Relaxed structures: W3Al

In W3Al, one Al atom in 8 was replaced by Zn, Cd or In. All runs used one cell of 32 atoms, in which the atoms and the lattice relaxed.

W3Al (Pm-3n), relaxed in r2SCAN (VASP):
{"group": "Pm-3n", "cell": {"a": 4.977}, "sites": [["Al", "2a", 0, 0, 0], ["W", "6c", 0, 0.5, 0.25]]}

Zn substituting for Al in W3Al (Pm-3n), 1 in 8, relaxed in r2SCAN (VASP):
{"group": "Im-3", "cell": {"a": 9.949}, "sites": [["Al", "6b", 0, 0, 0.5], ["Al", "8c", 0.25, 0.25, 0.25], ["W", "24g", 0, 0.2496, 0.125], ["W", "24g", 0, 0.2503, 0.375], ["Zn", "2a", 0, 0, 0]]}

Zn substituting for Al in W3Al (Pm-3n), 1 in 8, relaxed in PBEsol (GPAW):
{"group": "Im-3", "cell": {"a": 9.907}, "sites": [["Al", "6b", 0, 0, 0.5], ["Al", "8c", 0.25, 0.25, 0.25], ["W", "24g", 0, 0.2494, 0.125], ["W", "24g", 0, 0.2503, 0.375], ["Zn", "2a", 0, 0, 0]]}

Cd substituting for Al in W3Al (Pm-3n), 1 in 8, relaxed in r2SCAN (VASP):
{"group": "Im-3", "cell": {"a": 9.983}, "sites": [["Al", "6b", 0, 0, 0.5], ["Al", "8c", 0.25, 0.25, 0.25], ["Cd", "2a", 0, 0, 0], ["W", "24g", 0, 0.2504, 0.3751], ["W", "24g", 0, 0.2543, 0.1258]]}

Cd substituting for Al in W3Al (Pm-3n), 1 in 8, relaxed in PBEsol (GPAW):
{"group": "Im-3", "cell": {"a": 9.938}, "sites": [["Al", "6b", 0, 0, 0.5], ["Al", "8c", 0.25, 0.25, 0.25], ["Cd", "2a", 0, 0, 0], ["W", "24g", 0, 0.2504, 0.3751], ["W", "24g", 0, 0.2539, 0.1257]]}

In substituting for Al in W3Al (Pm-3n), 1 in 8, relaxed in r2SCAN (VASP):
{"group": "Im-3", "cell": {"a": 9.99}, "sites": [["Al", "6b", 0, 0, 0.5], ["Al", "8c", 0.25, 0.25, 0.25], ["In", "2a", 0, 0, 0], ["W", "24g", 0, 0.2505, 0.3753], ["W", "24g", 0, 0.255, 0.126]]}

In substituting for Al in W3Al (Pm-3n), 1 in 8, relaxed in PBEsol (GPAW):
{"group": "Im-3", "cell": {"a": 9.946}, "sites": [["Al", "6b", 0, 0, 0.5], ["Al", "8c", 0.25, 0.25, 0.25], ["In", "2a", 0, 0, 0], ["W", "24g", 0, 0.2504, 0.3752], ["W", "24g", 0, 0.2548, 0.1259]]}
